Relaxed structures: NaMnPO5

Shear strain was applied to NaMnPO5 between [001] and [010]. The strain is the decrease of the right angle between them, in hundredths of a radian. Only the atoms relaxed in the strained cells.

NaMnPO5 (P-1), spin-polarized, relaxed in PBEsol (GPAW):
{"group": "P-1", "cell": {"a": 5.292, "b": 5.292, "c": 6.815, "alpha": 104.97, "beta": 104.96, "gamma": 104.77}, "sites": [["Mn", "1a", 0, 0, 0], ["Mn", "1b", 0, 0, 0.5], ["Na", "2i", 0.3296, 0.6703, 0.25], ["O", "2i", 0.0623, 0.9372, 0.2499], ["O", "2i", 0.1101, 0.6871, 0.8787], ["O", "2i", 0.2415, 0.3857, 0.5889], ["O", "2i", 0.313, 0.89, 0.6212], ["O", "2i", 0.3857, 0.2416, 0.0891], ["P", "2i", 0.3152, 0.6848, 0.7499]]}

NaMnPO5 (P-1), +1.5% shear strain between [001] and [010], spin-polarized, relaxed in r2SCAN (VASP):
{"group": "P-1", "cell": {"a": 5.25, "b": 5.282, "c": 6.802, "alpha": 105.63, "beta": 104.34, "gamma": 104.76}, "sites": [["Mn", "1a", 0, 0, 0], ["Mn", "1b", 0, 0, 0.5], ["Na", "2i", 0.332, 0.6692, 0.7427], ["O", "2i", 0.0625, 0.9273, 0.7468], ["O", "2i", 0.1075, 0.6869, 0.3723], ["O", "2i", 0.2449, 0.3853, 0.0886], ["O", "2i", 0.3109, 0.8857, 0.1193], ["O", "2i", 0.3894, 0.2393, 0.5926], ["P", "2i", 0.3149, 0.6837, 0.2463]]}

NaMnPO5 (P-1), +1.5% shear strain between [001] and [010], spin-polarized, relaxed in PBEsol (GPAW):
{"group": "P-1", "cell": {"a": 5.276, "b": 5.309, "c": 6.815, "alpha": 105.61, "beta": 104.31, "gamma": 104.77}, "sites": [["Mn", "1a", 0, 0, 0], ["Mn", "1b", 0, 0, 0.5], ["Na", "2i", 0.3311, 0.6717, 0.7443], ["O", "2i", 0.0583, 0.9333, 0.7473], ["O", "2i", 0.1066, 0.6857, 0.3747], ["O", "2i", 0.2445, 0.3836, 0.0872], ["O", "2i", 0.3117, 0.8863, 0.1172], ["O", "2i", 0.3877, 0.2388, 0.5908], ["P", "2i", 0.3145, 0.684, 0.2465]]}

NaMnPO5 (P-1), +3% shear strain between [001] and [010], spin-polarized, relaxed in r2SCAN (VASP):
{"group": "P-1", "cell": {"a": 5.234, "b": 5.298, "c": 6.803, "alpha": 106.28, "beta": 103.68, "gamma": 104.77}, "sites": [["Mn", "1a", 0, 0, 0], ["Mn", "1b", 0, 0, 0.5], ["Na", "2i", 0.3338, 0.6704, 0.7393], ["O", "2i", 0.0576, 0.9225, 0.7438], ["O", "2i", 0.1046, 0.686, 0.3684], ["O", "2i", 0.2474, 0.3833, 0.0864], ["O", "2i", 0.31, 0.8824, 0.1154], ["O", "2i", 0.3911, 0.237, 0.5949], ["P", "2i", 0.3145, 0.683, 0.2428]]}

NaMnPO5 (P-1), +3% shear strain between [001] and [010], spin-polarized, relaxed in PBEsol (GPAW):
{"group": "P-1", "cell": {"a": 5.26, "b": 5.325, "c": 6.816, "alpha": 106.27, "beta": 103.65, "gamma": 104.77}, "sites": [["Mn", "1a", 0, 0, 0], ["Mn", "1b", 0, 0, 0.5], ["Na", "2i", 0.3326, 0.6729, 0.7387], ["O", "2i", 0.0538, 0.9289, 0.7445], ["O", "2i", 0.1034, 0.6844, 0.3707], ["O", "2i", 0.2474, 0.3814, 0.0854], ["O", "2i", 0.3105, 0.8827, 0.1132], ["O", "2i", 0.3895, 0.2363, 0.5928], ["P", "2i", 0.314, 0.6831, 0.243]]}

NaMnPO5 (P-1), +4.5% shear strain between [001] and [010], spin-polarized, relaxed in r2SCAN (VASP):
{"group": "P-1", "cell": {"a": 5.218, "b": 5.315, "c": 6.804, "alpha": 106.93, "beta": 103.02, "gamma": 104.77}, "sites": [["Mn", "1a", 0, 0, 0], ["Mn", "1b", 0, 0, 0.5], ["Na", "2i", 0.3339, 0.6707, 0.7326], ["O", "2i", 0.0523, 0.9175, 0.7405], ["O", "2i", 0.1019, 0.685, 0.3644], ["O", "2i", 0.2503, 0.381, 0.0844], ["O", "2i", 0.3091, 0.8787, 0.1111], ["O", "2i", 0.3927, 0.2346, 0.5973], ["P", "2i", 0.3143, 0.682, 0.2391]]}

NaMnPO5 (P-1), +4.5% shear strain between [001] and [010], spin-polarized, relaxed in PBEsol (GPAW):
{"group": "P-1", "cell": {"a": 5.244, "b": 5.342, "c": 6.817, "alpha": 106.92, "beta": 102.99, "gamma": 104.78}, "sites": [["Mn", "1a", 0, 0, 0], ["Mn", "1b", 0, 0, 0.5], ["Na", "2i", 0.3341, 0.674, 0.7333], ["O", "2i", 0.0493, 0.9245, 0.7416], ["O", "2i", 0.1004, 0.6833, 0.3669], ["O", "2i", 0.2502, 0.3792, 0.0835], ["O", "2i", 0.3093, 0.8791, 0.1092], ["O", "2i", 0.3912, 0.2339, 0.5949], ["P", "2i", 0.3136, 0.6822, 0.2395]]}
